Relaxed structures: Ga15CoN16

A second Co atom was put on Ga sites at different distances from the first, in Co-doped GaN. All runs used one cell of 32 atoms, in which the atoms and the lattice relaxed.

Ga15CoN16 (Im-3m), relaxed in r2SCAN:
{"group": "Im-3m", "cell": {"a": 8.405}, "sites": [["Co", "2a", 0, 0, 0], ["Ga", "6b", 0, 0, 0.5], ["Ga", "24h", 0, 0.2482, 0.2482], ["N", "8c", 0.25, 0.25, 0.25], ["N", "12d", 0, 0.25, 0.5], ["N", "12e", 0, 0, 0.2449]]}

Ga15CoN16 (Im-3m), relaxed in PBEsol:
{"group": "Im-3m", "cell": {"a": 8.407}, "sites": [["Co", "2a", 0, 0, 0], ["Ga", "6b", 0, 0, 0.5], ["Ga", "24h", 0, 0.248, 0.248], ["N", "8c", 0.25, 0.25, 0.25], ["N", "12d", 0, 0.25, 0.5], ["N", "12e", 0, 0, 0.2434]]}

Ga15CoN16 (Im-3m), relaxed in r2SCAN+rVV10:
{"group": "Im-3m", "cell": {"a": 8.387}, "sites": [["Co", "2a", 0, 0, 0], ["Ga", "6b", 0, 0, 0.5], ["Ga", "24h", 0, 0.2483, 0.2483], ["N", "8c", 0.25, 0.25, 0.25], ["N", "12d", 0, 0.25, 0.5], ["N", "12e", 0, 0, 0.2449]]}

Ga7CoN8 (Fmmm), close pair, relaxed in r2SCAN:
{"group": "Fmmm", "cell": {"a": 8.373, "b": 11.844, "c": 11.849}, "sites": [["Co", "8i", 0, 0, 0.3761], ["Ga", "8i", 0, 0, 0.1265], ["Ga", "16k", 0.25, 0.1234, 0.25], ["Ga", "16m", 0, 0.2481, 0.3751], ["Ga", "16o", 0.2466, 0.1231, 0.5], ["N", "8h", 0, 0.1192, 0.5], ["N", "8h", 0, 0.1251, 0], ["N", "16j", 0.25, 0.25, 0.125], ["N", "16m", 0, 0.1222, 0.2527], ["N", "16n", 0.2452, 0, 0.375]]}

Ga7CoN8 (Fmmm), close pair, relaxed in PBEsol:
{"group": "Fmmm", "cell": {"a": 8.371, "b": 11.84, "c": 11.849}, "sites": [["Co", "8i", 0, 0, 0.1238], ["Ga", "8i", 0, 0, 0.3733], ["Ga", "16k", 0.25, 0.1231, 0.25], ["Ga", "16m", 0, 0.2478, 0.1249], ["Ga", "16o", 0.2463, 0.1229, 0], ["N", "8h", 0, 0.117, 0], ["N", "8h", 0, 0.1254, 0.5], ["N", "16j", 0.25, 0.25, 0.125], ["N", "16m", 0, 0.1214, 0.2464], ["N", "16n", 0.244, 0, 0.125]]}

Ga7CoN8 (Fmmm), close pair, relaxed in r2SCAN+rVV10:
{"group": "Fmmm", "cell": {"a": 8.356, "b": 11.818, "c": 11.823}, "sites": [["Co", "8i", 0, 0, 0.1239], ["Ga", "8i", 0, 0, 0.3735], ["Ga", "16k", 0.25, 0.1234, 0.25], ["Ga", "16m", 0, 0.2481, 0.1249], ["Ga", "16o", 0.2466, 0.1231, 0], ["N", "8h", 0, 0.1192, 0], ["N", "8h", 0, 0.1251, 0.5], ["N", "16j", 0.25, 0.25, 0.125], ["N", "16m", 0, 0.1222, 0.2473], ["N", "16n", 0.2452, 0, 0.125]]}

Ga7CoN8 (P4/mmm), far pair, spin-polarized, relaxed in r2SCAN:
{"group": "P4/mmm", "cell": {"a": 5.943, "c": 4.213}, "sites": [["Co", "1a", 0, 0, 0], ["Ga", "1c", 0.5, 0.5, 0], ["Ga", "2f", 0, 0.5, 0], ["Ga", "4k", 0.2477, 0.2477, 0.5], ["N", "1b", 0, 0, 0.5], ["N", "1d", 0.5, 0.5, 0.5], ["N", "2e", 0, 0.5, 0.5], ["N", "4j", 0.249, 0.249, 0]]}

Ga7CoN8 (P4/mmm), far pair, spin-polarized, relaxed in PBEsol (doubtful):
{"group": "P4/mmm", "cell": {"a": 5.93, "c": 4.181}, "sites": [["Co", "1a", 0, 0, 0], ["Ga", "1c", 0.5, 0.5, 0], ["Ga", "2f", 0, 0.5, 0], ["Ga", "4k", 0.2465, 0.2465, 0.5], ["N", "1b", 0, 0, 0.5], ["N", "1d", 0.5, 0.5, 0.5], ["N", "2e", 0, 0.5, 0.5], ["N", "4j", 0.2439, 0.2439, 0]]}

Ga7CoN8 (P4/mmm), far pair, spin-polarized, relaxed in r2SCAN+rVV10:
{"group": "P4/mmm", "cell": {"a": 5.93, "c": 4.204}, "sites": [["Co", "1a", 0, 0, 0], ["Ga", "1c", 0.5, 0.5, 0], ["Ga", "2f", 0, 0.5, 0], ["Ga", "4k", 0.2477, 0.2477, 0.5], ["N", "1b", 0, 0, 0.5], ["N", "1d", 0.5, 0.5, 0.5], ["N", "2e", 0, 0.5, 0.5], ["N", "4j", 0.2489, 0.2489, 0]]}
